Relaxed structures: SnSi5Ge6

A uniaxial stress strained SnSi5Ge6 along [100]. Positive strain is tensile. Indices refer to the conventional cell of the ordered crystal (Pm). On the cubic axes of the simpler crystal in which Si and Sn aren't told apart, [100] is of the type <211>. The atoms and the rest of the lattice relaxed, so that the only stress is the imposed one.

SnSi5Ge6 (Pm), -1.6% uniaxial strain along [100], relaxed in r2SCAN (VASP):
{"group": "Pm", "cell": {"a": 6.798, "b": 4.001, "c": 9.789, "beta": 90.23}, "sites": [["Ge", "1a", 0.3369, 0, 0.9219], ["Ge", "1a", 0.6679, 0, 0.581], ["Ge", "1a", 0.9822, 0, 0.2358], ["Ge", "1b", 0.1681, 0.5, 0.6015], ["Ge", "1b", 0.5182, 0.5, 0.2458], ["Ge", "1b", 0.8304, 0.5, 0.9112], ["Si", "1a", 0.3375, 0, 0.6753], ["Si", "1a", 0.6663, 0, 0.3321], ["Si", "1a", 0.9955, 0, 0.992], ["Si", "1b", 0.5027, 0.5, 0.0016], ["Si", "1b", 0.8292, 0.5, 0.6666], ["Sn", "1b", 0.1652, 0.5, 0.3354]]}

SnSi5Ge6 (Pm), -1.6% uniaxial strain along [100], relaxed in PBE (VASP):
{"group": "Pm", "cell": {"a": 6.864, "b": 4.042, "c": 9.888, "beta": 90.24}, "sites": [["Ge", "1a", 0.3367, 0, 0.9219], ["Ge", "1a", 0.6682, 0, 0.5808], ["Ge", "1a", 0.9819, 0, 0.2354], ["Ge", "1b", 0.1683, 0.5, 0.6019], ["Ge", "1b", 0.5185, 0.5, 0.2458], ["Ge", "1b", 0.83, 0.5, 0.9112], ["Si", "1a", 0.3379, 0, 0.6754], ["Si", "1a", 0.6664, 0, 0.332], ["Si", "1a", 0.9951, 0, 0.9917], ["Si", "1b", 0.5025, 0.5, 0.0017], ["Si", "1b", 0.8293, 0.5, 0.6667], ["Sn", "1b", 0.1651, 0.5, 0.3355]]}

SnSi5Ge6 (Pm), -0.8% uniaxial strain along [100], relaxed in r2SCAN (VASP):
{"group": "Pm", "cell": {"a": 6.853, "b": 3.992, "c": 9.778, "beta": 90.08}, "sites": [["Ge", "1a", 0.3362, 0, 0.922], ["Ge", "1a", 0.6675, 0, 0.5813], ["Ge", "1a", 0.9818, 0, 0.2362], ["Ge", "1b", 0.1677, 0.5, 0.6014], ["Ge", "1b", 0.518, 0.5, 0.2458], ["Ge", "1b", 0.8301, 0.5, 0.9114], ["Si", "1a", 0.3375, 0, 0.6751], ["Si", "1a", 0.6667, 0, 0.3321], ["Si", "1a", 0.9957, 0, 0.9921], ["Si", "1b", 0.503, 0.5, 0.0012], ["Si", "1b", 0.8298, 0.5, 0.6665], ["Sn", "1b", 0.166, 0.5, 0.3349]]}

SnSi5Ge6 (Pm), -0.8% uniaxial strain along [100], relaxed in PBE (VASP):
{"group": "Pm", "cell": {"a": 6.92, "b": 4.033, "c": 9.877, "beta": 90.09}, "sites": [["Ge", "1a", 0.3364, 0, 0.9221], ["Ge", "1a", 0.6678, 0, 0.5812], ["Ge", "1a", 0.9814, 0, 0.2359], ["Ge", "1b", 0.1679, 0.5, 0.6018], ["Ge", "1b", 0.5181, 0.5, 0.2458], ["Ge", "1b", 0.8298, 0.5, 0.9114], ["Si", "1a", 0.3378, 0, 0.6752], ["Si", "1a", 0.6667, 0, 0.332], ["Si", "1a", 0.9955, 0, 0.9918], ["Si", "1b", 0.503, 0.5, 0.0014], ["Si", "1b", 0.8298, 0.5, 0.6666], ["Sn", "1b", 0.1658, 0.5, 0.335]]}

SnSi5Ge6 (Pm), +0.8% uniaxial strain along [100], relaxed in r2SCAN (VASP):
{"group": "Pm", "cell": {"a": 6.963, "b": 3.977, "c": 9.756, "beta": 90.19}, "sites": [["Ge", "1a", 0.3353, 0, 0.0777], ["Ge", "1a", 0.6671, 0, 0.4181], ["Ge", "1a", 0.9809, 0, 0.7629], ["Ge", "1b", 0.1671, 0.5, 0.3987], ["Ge", "1b", 0.5174, 0.5, 0.754], ["Ge", "1b", 0.8295, 0.5, 0.0882], ["Si", "1a", 0.3377, 0, 0.3253], ["Si", "1a", 0.6674, 0, 0.668], ["Si", "1a", 0.996, 0, 0.0078], ["Si", "1b", 0.5034, 0.5, 0.9993], ["Si", "1b", 0.8309, 0.5, 0.3338], ["Sn", "1b", 0.1673, 0.5, 0.666]]}

SnSi5Ge6 (Pm), +0.8% uniaxial strain along [100], relaxed in PBE (VASP):
{"group": "Pm", "cell": {"a": 7.032, "b": 4.018, "c": 9.855, "beta": 90.18}, "sites": [["Ge", "1a", 0.3358, 0, 0.0777], ["Ge", "1a", 0.6671, 0, 0.4182], ["Ge", "1a", 0.9803, 0, 0.7633], ["Ge", "1b", 0.167, 0.5, 0.3984], ["Ge", "1b", 0.5174, 0.5, 0.754], ["Ge", "1b", 0.8298, 0.5, 0.0882], ["Si", "1a", 0.3377, 0, 0.3251], ["Si", "1a", 0.6671, 0, 0.6681], ["Si", "1a", 0.9963, 0, 0.0081], ["Si", "1b", 0.5039, 0.5, 0.9992], ["Si", "1b", 0.8307, 0.5, 0.3337], ["Sn", "1b", 0.1669, 0.5, 0.666]]}

SnSi5Ge6 (Pm), +1.6% uniaxial strain along [100], relaxed in r2SCAN (VASP):
{"group": "Pm", "cell": {"a": 7.019, "b": 3.97, "c": 9.745, "beta": 90.31}, "sites": [["Ge", "1a", 0.335, 0, 0.0777], ["Ge", "1a", 0.6671, 0, 0.4179], ["Ge", "1a", 0.9804, 0, 0.7626], ["Ge", "1b", 0.1669, 0.5, 0.3987], ["Ge", "1b", 0.5169, 0.5, 0.7538], ["Ge", "1b", 0.8293, 0.5, 0.0879], ["Si", "1a", 0.3379, 0, 0.3255], ["Si", "1a", 0.6676, 0, 0.6681], ["Si", "1a", 0.9963, 0, 0.0078], ["Si", "1b", 0.5037, 0.5, 0.9995], ["Si", "1b", 0.8315, 0.5, 0.3339], ["Sn", "1b", 0.1676, 0.5, 0.6665]]}

SnSi5Ge6 (Pm), +1.6% uniaxial strain along [100], relaxed in PBE (VASP):
{"group": "Pm", "cell": {"a": 7.088, "b": 4.011, "c": 9.844, "beta": 90.3}, "sites": [["Ge", "1a", 0.3355, 0, 0.0775], ["Ge", "1a", 0.6668, 0, 0.4179], ["Ge", "1a", 0.9799, 0, 0.7629], ["Ge", "1b", 0.1666, 0.5, 0.3984], ["Ge", "1b", 0.5171, 0.5, 0.754], ["Ge", "1b", 0.8297, 0.5, 0.088], ["Si", "1a", 0.3377, 0, 0.3253], ["Si", "1a", 0.6674, 0, 0.6681], ["Si", "1a", 0.9966, 0, 0.008], ["Si", "1b", 0.5042, 0.5, 0.9995], ["Si", "1b", 0.8312, 0.5, 0.3338], ["Sn", "1b", 0.1674, 0.5, 0.6665]]}

SnSi5Ge6 (Pm), +1.6% uniaxial strain along [100], other dimensions held, relaxed in r2SCAN (VASP):
{"group": "Pm", "cell": {"a": 7.019, "b": 3.986, "c": 9.761, "beta": 90.07}, "sites": [["Ge", "1a", 0.3351, 0, 0.0776], ["Ge", "1a", 0.6669, 0, 0.4179], ["Ge", "1a", 0.9805, 0, 0.7625], ["Ge", "1b", 0.1668, 0.5, 0.3988], ["Ge", "1b", 0.517, 0.5, 0.7539], ["Ge", "1b", 0.8295, 0.5, 0.0879], ["Si", "1a", 0.3375, 0, 0.3255], ["Si", "1a", 0.6676, 0, 0.6681], ["Si", "1a", 0.9963, 0, 0.0077], ["Si", "1b", 0.5039, 0.5, 0.9996], ["Si", "1b", 0.8313, 0.5, 0.3339], ["Sn", "1b", 0.1677, 0.5, 0.6665]]}

SnSi5Ge6 (Pm), +1.6% uniaxial strain along [100], other dimensions held, relaxed in PBE (VASP):
{"group": "Pm", "cell": {"a": 7.088, "b": 4.026, "c": 9.865, "beta": 90.06}, "sites": [["Ge", "1a", 0.3355, 0, 0.0776], ["Ge", "1a", 0.6667, 0, 0.4179], ["Ge", "1a", 0.9801, 0, 0.7628], ["Ge", "1b", 0.1665, 0.5, 0.3985], ["Ge", "1b", 0.5172, 0.5, 0.754], ["Ge", "1b", 0.8297, 0.5, 0.088], ["Si", "1a", 0.3375, 0, 0.3253], ["Si", "1a", 0.6675, 0, 0.6682], ["Si", "1a", 0.9965, 0, 0.0079], ["Si", "1b", 0.5042, 0.5, 0.9995], ["Si", "1b", 0.831, 0.5, 0.3338], ["Sn", "1b", 0.1675, 0.5, 0.6665]]}
